Relaxed structures: Mg3P2

Films of Mg3P2 were cut with (0001), (11-20) or (10-11) faces. Each has the bulk's composition, and bare surfaces. The in-plane lattice was held at the bulk's, and all atoms relaxed.

The (0001) surface of Mg3P2 (P-3m1), 13.0 Å film, relaxed in PBEsol:
10
Lattice="4.1372 0 0 -2.0686 3.5829 0 0 0 24.0915" pbc="T T F"
Mg 0 2.389 6.608
P 2.069 1.194 7.249
Mg 0 0 8.811
P 0 2.389 10.31
Mg 2.069 1.194 11.104
Mg 0 2.389 12.988
P 2.069 1.194 13.782
Mg 0 0 15.28
P 0 2.389 16.842
Mg 2.069 1.194 17.483

The (11-20) surface of Mg3P2 (P-3m1), 12.4 Å film, relaxed in PBEsol:
30
Lattice="6.4852 0 0 0 7.1658 0 0 0 23.3429" pbc="T T F"
P 4.947 1.307 6.414
P 1.538 5.859 6.414
Mg 2.339 1.097 6.489
Mg 4.147 6.068 6.489
Mg 0 3.583 6.902
Mg 0 0 8.377
P 1.537 2.363 8.544
Mg 4.172 2.354 8.546
Mg 2.314 4.812 8.546
P 4.948 4.803 8.544
Mg 2.299 1.172 10.645
P 4.981 1.212 10.647
P 1.504 5.954 10.647
Mg 4.186 5.994 10.645
Mg 0 3.583 10.678
Mg 0 0 12.664
P 1.504 2.371 12.696
Mg 4.186 2.411 12.698
Mg 2.299 4.755 12.698
P 4.981 4.795 12.696
Mg 2.314 1.229 14.797
P 4.948 1.22 14.799
P 1.537 5.946 14.799
Mg 4.172 5.937 14.797
Mg 0 3.583 14.966
Mg 0 0 16.441
P 1.538 2.276 16.929
Mg 4.147 2.485 16.854
Mg 2.339 4.68 16.854
P 4.947 4.89 16.929

The (10-11) surface of Mg3P2 (P-3m1), 12.5 Å film, relaxed in PBEsol:
20
Lattice="4.1372 0 0 -2.0686 7.4091 0 0 0 25.1338" pbc="T T F"
P 0 7.304 6.482
Mg 0 5.092 7.733
Mg 2.069 7.094 7.653
Mg 2.069 1.78 8.231
P 2.069 4.287 8.939
P 0 1.131 9.799
Mg 2.069 6.058 10.769
Mg 0 3.497 10.996
Mg 2.069 0.905 11.173
P 0 5.895 12.253
P 2.069 2.767 12.881
Mg 2.069 0.349 13.961
Mg 2.069 5.165 14.138
Mg 0 2.605 14.364
P 0 0.123 15.335
P 0 4.376 16.195
Mg 0 6.883 16.902
Mg 2.069 3.57 17.401
Mg 0 1.568 17.481
P 2.069 1.359 18.652
